Relaxed structures: Sr2TiRuO6

In Sr2TiRuO6, every Ti atom was replaced by Zr, Nb, Sn or Hf. Each began in the structure of Sr2TiRuO6, and the atoms and the lattice relaxed within its symmetry.

Sr2TiRuO6 (I4/m), relaxed in PBEsol (Quantum ESPRESSO):
{"group": "I4/m", "cell": {"a": 5.502, "c": 7.788}, "sites": [["O", "4e", 0, 0, 0.2489], ["O", "8h", 0.2397, 0.742, 0], ["Ru", "2b", 0, 0, 0.5], ["Sr", "4d", 0, 0.5, 0.25], ["Ti", "2a", 0, 0, 0]]}

Sr2HfRuO6 (I4/m), held on the lattice of Sr2TiRuO6, spin-polarized, relaxed in PBEsol (Quantum ESPRESSO):
{"group": "I4/m", "cell": {"a": 5.502, "c": 7.787}, "sites": [["Hf", "2a", 0, 0, 0], ["O", "4e", 0, 0, 0.2545], ["O", "8h", 0.2004, 0.2895, 0.5], ["Ru", "2b", 0, 0, 0.5], ["Sr", "4d", 0, 0.5, 0.25]]}
